Orthorhombic SnGe3Si2N8 from first principles

The starting structure is that of Ge3N4 (Fd-3m), with 1/6 of the Ge replaced by Sn and 1/3 of the Ge replaced by Si in one ordered arrangement.

PBEsol: plane-wave DFT (GPAW), gave the structure
HSE06@PBE: hybrid DFT (GPAW), at the PBEsol geometry
PET-OMat-S: machine-learned potential, relaxed for itself
SCAN: meta-GGA DFT (VASP), at the PBEsol geometry

Computing times, on virtual CPUs of a shared server
Method | k-points | One run
PBEsol (GPAW) | 6×6×6 | 3.6 min on 4 CPUs
SCAN (VASP) | 6×6×6 | not given
HSE06@PBE (GPAW) | 3×3×3 | 2.4 min on 4 CPUs
PET-OMat-S | n/a | under 1 s on 1 CPU
One run is the wall time to compute the 14-atom cell from scratch, at fixed geometry with those k-points, plus any analysis of its bands, orbitals and charges, which differs between methods.

In PBEsol, the valence edge lies off the points of symmetry and was only roughly located, which at times puts the hole mass 10% or more off.

Band gap (eV): PBEsol gives 2.17, HSE06@PBE gives 3.45, SCAN gives 2.53
Formation energy (eV/atom): PBEsol gives −0.387, PET-OMat-S gives −0.269
Volume per atom (Å³): PBEsol gives 9.95, PET-OMat-S gives 10.16
Bulk modulus (GPa): PET-OMat-S gives 221
Harmonic-mean electron mass (m_e): PBEsol gives 0.253, SCAN gives 0.242
Harmonic-mean hole mass (m_e): PBEsol gives 0.91

In PBEsol the valence edge is mainly N p; the conduction edge is mainly Ge s and N s.

At 0 K, PET-OMat-S finds no imaginary vibration at the zone centre.

data_SnGe3Si2N8
_symmetry_space_group_name_H-M 'Imm2'
_symmetry_Int_Tables_number 44
_cell_length_a 5.796
_cell_length_b 5.838
_cell_length_c 8.235
_cell_angle_alpha 90
_cell_angle_beta 90
_cell_angle_gamma 90
loop_
_atom_site_label
_atom_site_fract_x
_atom_site_fract_y
_atom_site_fract_z
N1 0.2649 0 0.6088
N2 0 0.2134 0.3655
N3 0.2252 0 0.147
N4 0 0.2756 0.88
Si1 0.2473 0 0.374
Ge1 0 0.2489 0.1256
Ge2 0 0 0.7474
Sn1 0.5 0 0.001

Si has 6 N at 1.87 to 1.97 Å; Sn has 4 N at 2.00 to 2.01 Å.